Relaxed structures: W3Ge2Si4

The amount of Al in W3Ge2Si4 was varied, by putting it in place of one Ge atom in cells of 45 and 18 atoms. In each cell the atoms and the lattice relaxed.

W3Ge2Si4 (I4/mmm), relaxed in r2SCAN+rVV10 (VASP):
{"group": "I4/mmm", "cell": {"a": 3.245, "c": 23.759}, "sites": [["Ge", "4e", 0, 0, 0.1124], ["Si", "4e", 0, 0, 0.2227], ["Si", "4e", 0, 0, 0.4463], ["W", "2a", 0, 0, 0], ["W", "4e", 0, 0, 0.3316]]}

Al substituting for Ge in W3Ge2Si4 (I4/mmm), 10% Al, relaxed in PBE (VASP):
{"group": "I4", "cell": {"a": 7.3, "c": 24.069}, "sites": [["Al", "2a", 0, 0, 0.5117], ["Ge", "2a", 0, 0, 0.2877], ["Ge", "8c", 0.1002, 0.6999, 0.7878], ["Ge", "8c", 0.1017, 0.6992, 0.0119], ["Si", "2a", 0, 0, 0.1771], ["Si", "2a", 0, 0, 0.6206], ["Si", "2a", 0, 0, 0.8465], ["Si", "2a", 0, 0, 0.9538], ["Si", "8c", 0.0986, 0.7039, 0.4541], ["Si", "8c", 0.0992, 0.6999, 0.123], ["Si", "8c", 0.0997, 0.7008, 0.677], ["Si", "8c", 0.1005, 0.6995, 0.3466], ["W", "2a", 0, 0, 0.0684], ["W", "2a", 0, 0, 0.3996], ["W", "2a", 0, 0, 0.7308], ["W", "8c", 0.0989, 0.7001, 0.8999], ["W", "8c", 0.1002, 0.7001, 0.2315], ["W", "8c", 0.1014, 0.6972, 0.5691]]}

Al substituting for Ge in W3Ge2Si4 (I4/mmm), 25% Al, relaxed in PBE (VASP):
18
Lattice="-3.2593 3.2593 0 3.259 3.259 0 1.6295 1.6295 -12.0654" pbc="T T T"
Si 0 3.259 -10.749
Si 3.259 3.259 -10.749
Al 1.63 1.63 -9.393
Ge 1.629 4.889 -9.364
W 0 3.259 -7.973
W 3.259 3.259 -7.974
Si 1.63 1.63 -6.742
Si 1.629 4.889 -6.679
Si 0 3.259 -5.383
Si 3.259 3.259 -5.382
W 1.63 1.63 -4.078
W 1.629 4.889 -4.063
Ge 0 3.259 -2.705
Ge 3.259 3.259 -2.706
Si 1.63 1.63 -1.283
Si 1.629 4.889 -1.281
W 0 3.259 -0.015
W 3.259 3.259 -0.005

Al substituting for Ge in W3Ge2Si4 (I4/mmm), 25% Al, relaxed in r2SCAN+rVV10 (VASP):
18
Lattice="-3.2359 3.2359 0 3.2357 3.2357 0 1.6178 1.6178 -11.9429" pbc="T T T"
Si 0 3.236 -10.641
Si 3.236 3.236 -10.641
Al 1.618 1.618 -9.297
Ge 1.618 4.854 -9.271
W 0 3.236 -7.897
W 3.236 3.236 -7.897
Si 1.618 1.618 -6.672
Si 1.618 4.854 -6.611
Si 0 3.236 -5.325
Si 3.236 3.236 -5.325
W 1.618 1.618 -4.029
W 1.618 4.854 -4.014
Ge 0 3.236 -2.676
Ge 3.236 3.236 -2.677
Si 1.618 1.618 -1.274
Si 1.618 4.854 -1.272
W 0 3.236 -0.017
W 3.236 3.236 -0.008
